Relaxed structures: Ga3AlN4

In Ga3AlN4, one Al atom in 4 was replaced by Mg, Ge or Sn. All runs used one cell of 32 atoms, in which the atoms and the lattice relaxed.

Mg substituting for Al in Ga3AlN4 (Pmc21), 1 in 4, spin-polarized, relaxed in PBE (VASP):
32
Lattice="-3.2089 -0.0001 -5.2122 3.2089 -0.0001 -5.2122 0 -11.1311 -0.0002" pbc="T T T"
Mg 0 -9.27 -10.4
Ga 0 -3.692 -10.415
N 0 -7.337 -9.741
N 0 -1.847 -9.725
Ga 0 -7.419 -7.804
Ga -1.607 -4.614 -7.812
Ga 1.607 -4.614 -7.812
Al 0 -1.849 -7.806
N -1.614 -6.475 -7.174
N 1.614 -6.475 -7.174
N 0 -3.657 -7.19
N -1.603 -0.99 -7.196
N 1.603 -0.99 -7.196
N 0 -9.291 -7.137
Al 0 -9.3 -5.198
Ga -1.613 -6.491 -5.2
Ga 1.613 -6.491 -5.2
Ga 0 -3.695 -5.214
Ga -1.592 -0.93 -5.202
Ga 1.592 -0.93 -5.202
N -1.514 -10.237 -4.572
N 1.514 -10.237 -4.572
N 0 -7.464 -4.608
N -1.596 -4.624 -4.573
N 1.596 -4.624 -4.573
N 0 -1.876 -4.507
Ga -1.594 -10.23 -2.617
Ga 1.594 -10.23 -2.617
Ga 0 -7.435 -2.619
Al 0 -1.851 -2.59
N 0 -9.28 -2.032
N 0 -3.655 -1.966

Ge substituting for Al in Ga3AlN4 (Pmc21), 1 in 4, relaxed in PBE (VASP):
32
Lattice="-3.21 0.002 -5.2412 3.21 0.002 -5.2412 0 -11.1145 0.0042" pbc="T T T"
Ge 0 -9.26 -10.471
N 0 -7.451 -9.833
N 0 -1.834 -9.774
Ga -1.604 -4.597 -7.861
Ga 1.604 -4.597 -7.861
Al 0 -1.852 -7.853
Ga -1.595 -10.218 -7.833
Ga 1.595 -10.218 -7.833
Ga 0 -7.418 -7.831
N -1.606 -6.468 -7.222
N 1.606 -6.468 -7.222
N 0 -3.644 -7.225
N -1.603 -0.983 -7.24
N 1.603 -0.983 -7.24
N 0 -9.281 -7.144
Al 0 -9.252 -5.229
Ga -1.593 -6.479 -5.248
Ga 1.593 -6.479 -5.248
Ga 0 -3.691 -5.243
Ga -1.603 -0.947 -5.243
Ga 1.603 -0.947 -5.243
N -1.596 -10.145 -4.605
N 1.596 -10.145 -4.605
N 0 -7.46 -4.615
N -1.607 -4.633 -4.599
N 1.607 -4.633 -4.599
N 0 -1.839 -4.532
Ga 0 -7.391 -2.636
Al 0 -1.847 -2.613
N 0 -3.643 -1.985
N 0 -9.264 -1.926
Ga 0 -3.693 -0.004

Sn substituting for Al in Ga3AlN4 (Pmc21), 1 in 4, relaxed in PBE (VASP):
32
Lattice="-3.2316 0.0002 -5.2671 3.2316 0.0002 -5.2671 0 -11.1948 0.0004" pbc="T T T"
Sn 0 -9.308 -10.529
Ga 0 -3.719 -10.529
N 0 -7.329 -9.808
N 0 -1.858 -9.822
Ga -1.609 -10.321 -7.891
Ga 1.609 -10.321 -7.891
Ga -1.618 -4.628 -7.896
Ga 1.618 -4.628 -7.896
Al 0 -1.878 -7.894
Ga 0 -7.438 -7.832
N 0 -3.677 -7.261
N -1.613 -1.012 -7.271
N 1.613 -1.012 -7.271
N 0 -9.351 -7.204
N -1.632 -6.503 -7.246
N 1.632 -6.503 -7.246
Al 0 -9.336 -5.264
Ga -1.602 -6.484 -5.267
Ga 1.602 -6.484 -5.267
Ga 0 -3.718 -5.269
Ga -1.597 -0.995 -5.267
Ga 1.597 -0.995 -5.267
N 0 -7.506 -4.67
N -1.499 -10.317 -4.609
N 1.499 -10.317 -4.609
N -1.607 -4.64 -4.615
N 1.607 -4.64 -4.615
N 0 -1.89 -4.547
Ga 0 -7.427 -2.685
Al 0 -1.877 -2.621
N 0 -9.327 -2.104
N 0 -3.674 -1.982
